Relaxed structures: Sc3BSn

In Sc3BSn, a fraction x of the Sn atoms was replaced by In. Every composition used one cell of 10 atoms with 2 of these sites, and the atoms and the lattice relaxed.

Sc6B2InSn (Fm-3m), relaxed in LDA (GPAW):
{"group": "Fm-3m", "cell": {"a": 9.124}, "sites": [["B", "8c", 0.25, 0.25, 0.25], ["In", "4a", 0, 0, 0], ["Sc", "24d", 0, 0.25, 0.25], ["Sn", "4b", 0, 0, 0.5]]}
